Tetragonal WNi2Al3 from first principles

WNi2Al3 was built from VNi2Al3 (P4/mmm) by replacing V by W.

Method
Structure relaxed by r2SCAN in our DFT code. Relaxed separately: PBEsol (our DFT code).

Computing times, on virtual CPUs of a shared AMD EPYC server
Method | k-points | One run
r2SCAN (our DFT code) | 13×13×4 | 19 s on 1 CPU
PBEsol (our DFT code) | 13×13×4 | 19 s on 1 CPU
OFR2 (VASP) | 13×13×4 | not given
r2SCAN+rVV10 (VASP) | 13×13×4 | not given
HSE06 (our DFT code) | 11×11×3 | 42 s on 2 CPUs
HSE03+SOC (our DFT code) | 11×11×3 | 84 s on 8 CPUs
PBEsol+DMFT (w2dynamics) | 18×18×6 | not given
One run is the wall time to compute the 6-atom cell from scratch, at fixed geometry with those k-points, plus any analysis of its bands, orbitals and charges, which differs between methods. DMFT's k-points and times are for primitive cells, which can have fewer atoms, and one run covers its bands and all the iterations of its loop.

The properties listed below are for a state with no moment on Ni. The plasma energy is the unscreened one, from the bands' slopes on the Fermi surface, which was sampled on a fine grid of its own, and not on the k-mesh. It is not the plasmon's energy, which is shifted by transitions between bands. Among metals that have been measured, Drude fits to optical data mostly come within 10% of such values for simple and noble metals. They are up to about 40% lower for transition metals and their compounds, and lower still for strongly correlated ones. The mean over directions is a root mean square. Spin-orbit coupling can matter with W: in tests on metals with 5d elements, it lowered the plasma energy by 5% typically and 17% at most. The product ρλ of resistivity and mean free path follows from the Fermi surface alone, which was sampled on a fine grid of its own, and not on the k-mesh. It assumes one mean free path λ for all electrons, and gives neither ρ nor λ by itself. The smaller it is, the less resistivity a thin film's or wire's surfaces add. As a guide to real films it is rough: among metals that have been measured, fits to resistivity against thickness match it for some, and are larger for most, at times tenfold. The mean over directions is a harmonic one. Spin-orbit coupling can matter with W: in tests on W and Pt, it raised ρλ by 10 to 25%.

Structure
The crystal is tetragonal (P4/mmm). Its primitive cell in POSCAR format:
WNi2Al3
1.0
2.7582 0 0
0 2.7582 0
0 0 10.1582
Al W Ni
3 1 2
Direct
0.5 0.5 0.5
0.5 0.5 0.2014
0.5 0.5 0.7986
0 0 0
0 0 0.3515
0 0 0.6485

Properties
Formation energy (eV/atom): r2SCAN gives −0.428, PBEsol gives −0.415
Volume per atom (Å³): r2SCAN gives 12.88, PBEsol gives 12.83
Drude plasma energy (mean over directions), in eV: r2SCAN gives 4.60, PBEsol gives 4.55
Resistivity times mean free path, ρλ (mean over directions), in 10⁻¹⁶ Ω m²: r2SCAN gives 14.6, PBEsol gives 14.1

It has no band gap in r2SCAN, and the states at the Fermi level are mainly W d and Ni d. It has none in HSE06 or HSE03+SOC either. Dynamical mean-field theory (PBEsol+DMFT in w2dynamics; U = 8.5 eV and J = 0.93 eV on Ni d) describes the paramagnet at 600 K. Such results depend on U and J. The paramagnet is a Fermi liquid. It has a mass enhancement of 1.1 and no large unscreened d moment.

Stability
At 0 K, PBEsol finds an imaginary vibration in a supercell of 300 atoms, which may only come from too few k-points.